Relaxed structures: HfGa2

Films of HfGa2 with (100) faces were cut to different thicknesses. Each has the bulk's composition, and bare surfaces. The in-plane lattice was held at the bulk's, and all atoms relaxed.

The (100) surface of HfGa2 (Cmmm), 3.9 Å film, relaxed in r2SCAN (VASP):
12
Lattice="12.7538 0 0 0 4.0908 0 0 0 14.973" pbc="T T F"
Ga 6.377 0 6.212
Ga 4.04 2.045 6.43
Ga 8.713 2.045 6.43
Hf 1.947 0 6.646
Hf 10.807 0 6.646
Ga 0 2.045 6.661
Hf 4.43 0 8.327
Hf 8.323 0 8.327
Ga 6.377 2.045 8.312
Ga 2.337 2.045 8.543
Ga 10.417 2.045 8.543
Ga 0 0 8.761

The (100) surface of HfGa2 (Cmmm), 3.9 Å film, relaxed in PBEsol (GPAW):
12
Lattice="12.7189 0 0 0 4.0828 0 0 0 14.973" pbc="T T F"
Ga 6.359 0 6.278
Ga 4.084 2.041 6.438
Ga 8.634 2.041 6.438
Hf 1.962 0 6.638
Hf 10.757 0 6.638
Ga 0 2.041 6.552
Hf 4.398 0 8.335
Hf 8.321 0 8.335
Ga 6.359 2.041 8.421
Ga 2.275 2.041 8.535
Ga 10.444 2.041 8.535
Ga 0 0 8.695

The (100) surface of HfGa2 (Cmmm), 5.9 Å film, relaxed in r2SCAN (VASP):
18
Lattice="12.7538 0 0 0 4.0908 0 0 0 16.9459" pbc="T T F"
Ga 0 2.045 6.29
Hf 1.943 0 6.522
Ga 6.377 0 6.534
Hf 10.811 0 6.522
Ga 3.907 2.045 6.474
Ga 8.847 2.045 6.474
Ga 0 0 8.473
Hf 4.347 0 8.473
Hf 8.407 0 8.473
Ga 2.09 2.045 8.473
Ga 6.377 2.045 8.473
Ga 10.664 2.045 8.473
Hf 1.943 0 10.424
Ga 6.377 0 10.412
Hf 10.811 0 10.424
Ga 3.907 2.045 10.472
Ga 8.847 2.045 10.472
Ga 0 2.045 10.656

The (100) surface of HfGa2 (Cmmm), 5.9 Å film, relaxed in PBEsol (GPAW):
18
Lattice="12.7189 0 0 0 4.0828 0 0 0 16.9459" pbc="T T F"
Ga 0 2.041 6.295
Hf 1.959 0 6.535
Ga 6.359 0 6.502
Hf 10.76 0 6.535
Ga 3.943 2.041 6.476
Ga 8.776 2.041 6.476
Ga 0 0 8.473
Hf 4.345 0 8.473
Hf 8.374 0 8.473
Ga 2.076 2.041 8.473
Ga 6.359 2.041 8.473
Ga 10.642 2.041 8.473
Hf 1.959 0 10.411
Ga 6.359 0 10.443
Hf 10.76 0 10.411
Ga 3.943 2.041 10.47
Ga 8.776 2.041 10.47
Ga 0 2.041 10.651

The (100) surface of HfGa2 (Cmmm), 7.9 Å film, relaxed in r2SCAN (VASP):
24
Lattice="12.7538 0 0 0 4.0908 0 0 0 18.9189" pbc="T T F"
Ga 6.377 0 6.26
Ga 0 2.045 6.364
Ga 3.851 2.045 6.413
Ga 8.902 2.045 6.413
Hf 1.926 0 6.609
Hf 10.828 0 6.609
Ga 6.377 2.045 8.202
Hf 4.425 0 8.404
Hf 8.329 0 8.404
Ga 2.189 2.045 8.548
Ga 10.565 2.045 8.548
Ga 0 0 8.575
Ga 6.377 0 10.343
Ga 4.188 2.045 10.371
Ga 8.566 2.045 10.371
Hf 1.952 0 10.515
Hf 10.802 0 10.515
Ga 0 2.045 10.717
Hf 4.451 0 12.31
Hf 8.303 0 12.31
Ga 2.525 2.045 12.506
Ga 10.228 2.045 12.506
Ga 6.377 2.045 12.555
Ga 0 0 12.659

The (100) surface of HfGa2 (Cmmm), 7.9 Å film, relaxed in PBEsol (GPAW):
24
Lattice="12.7189 0 0 0 4.0828 0 0 0 18.9189" pbc="T T F"
Ga 6.359 0 6.29
Ga 0 2.041 6.368
Ga 3.898 2.041 6.409
Ga 8.82 2.041 6.409
Hf 1.943 0 6.612
Hf 10.776 0 6.612
Ga 6.359 2.041 8.245
Hf 4.402 0 8.412
Hf 8.317 0 8.412
Ga 2.165 2.041 8.537
Ga 10.554 2.041 8.537
Ga 0 0 8.564
Ga 6.359 0 10.355
Ga 4.194 2.041 10.382
Ga 8.525 2.041 10.382
Hf 1.958 0 10.507
Hf 10.761 0 10.507
Ga 0 2.041 10.674
Hf 4.417 0 12.307
Hf 8.302 0 12.307
Ga 2.461 2.041 12.51
Ga 10.258 2.041 12.51
Ga 0 0 12.629
Ga 6.359 2.041 12.551
